Relaxed structures: In3Al3N2P4

In In3Al3N2P4, every P atom was replaced by As or Sb. Each began in the structure of In3Al3N2P4, and the atoms and the lattice relaxed within its symmetry.

In3Al3N2As4 (P3m1), held on the lattice of In3Al3N2P4, relaxed in PBEsol (VASP):
{"group": "P3m1", "cell": {"a": 3.767, "c": 18.812}, "sites": [["Al", "1a", 0, 0, 0.856], ["Al", "1c", "2/3", "1/3", 0.3099], ["Al", "1c", "2/3", "1/3", 0.6803], ["As", "1a", 0, 0, 0.6337], ["As", "1c", "2/3", "1/3", 0.117], ["As", "1c", "2/3", "1/3", 0.4365], ["As", "1c", "2/3", "1/3", 0.8063], ["In", "1a", 0, 0, 0.1805], ["In", "1a", 0, 0, 0.5], ["In", "1c", "2/3", "1/3", 0.9815], ["N", "1a", 0, 0, 0.2939], ["N", "1a", 0, 0, 0.9544]]}
